HoFe4Si6 (I-42m)

The starting structure is that of YRu4Sn6 (I-42m), with Y replaced by Ho, Ru replaced by Fe, and Sn replaced by Si.

Method
VASP relaxed the atoms and the lattice in PBE, with PBE PAW potentials (Si, Fe_pv, Ho_3), a 520 eV cutoff, Gaussian smearing of 0.1 eV and 6×6×6 k-points along the computed cell's own vectors. The spins are collinear and spin–orbit coupling is left out, so no moment has an orbital part. An atom's moment is the part within a sphere round it, so the atoms' moments needn't add up to the cell's. In a test, a search of spin orders like the one below ended with antiparallel spins for three in four known antiferromagnets, and with parallel ones for seven in eight ferromagnets.

Computing times, on virtual CPUs of a shared server
Method | k-points | Work | Runs | Total CPU time
PBE (VASP) | 6×6×6 | 1 cell of 11 atoms, relaxed | 6 | 3 h
A total includes any relaxation, mostly from another method's geometry, and further runs for band edges, spin states, other properties or references, whose cells and meshes can differ.

The 4f electrons of Ho are frozen in the core, as in Ho³⁺, so no computed moment includes theirs. By Hund's rules the free ion has 10 μB, from spin and orbit together, and a crystal's field can lower that. The PBE formation energy is against the pure elements, each relaxed by the same method, and has no fitted corrections. In a test on known compounds, such values lay typically 0.05 eV per atom from measured enthalpies, and over 0.18 in one case of ten. It doesn't show whether the crystal is stable against other compounds.

Structure
The crystal is tetragonal (I-42m). Its 11-atom cell in extended XYZ format, in Å:
11
Lattice="-3.0164 3.0164 4.1965 3.0164 -3.0164 4.1965 3.0164 3.0164 -4.1965" pbc="T T T"
Si -1.129 1.129 5.864
Si 1.129 -1.129 5.864
Si 1.888 1.888 -1.668
Si 3.016 0 0
Si 1.129 1.129 2.529
Si 0 3.016 0
Fe 0.985 -0.985 3.456
Fe 2.031 2.031 0.74
Fe -0.985 0.985 3.456
Fe 0.985 0.985 4.937
Ho 0 0 0

Spin moments in μB, without the 4f electrons of Ho, in the same order of atoms:
PBE: 0.00 0.00 0.00 −0.01 0.00 −0.01 0.24 0.24 0.24 0.24 −0.01

Results
Net spin moment of the 11-atom cell, without the 4f electrons of Ho: PBE gives 0.92 μB
Formation energy: PBE gives −0.494 eV/atom
Volume: PBE gives 13.88 Å³ per atom

In PBE the state given has parallel spins, and no gap or one of under 0.1 eV. Its spins started with sizes of 3 μB on Fe. The crystal was first relaxed from a start with parallel spins, and two other patterns of signs were then tried at that geometry. The first state is the one given. The nearest other had antiparallel spins that cancel, and lay 6 meV per atom of Fe above it. So small a difference leaves the true order open. The relaxation kept the symmetry of the atoms and their starting spins. Any distortions of under 0.02 Å were then averaged out.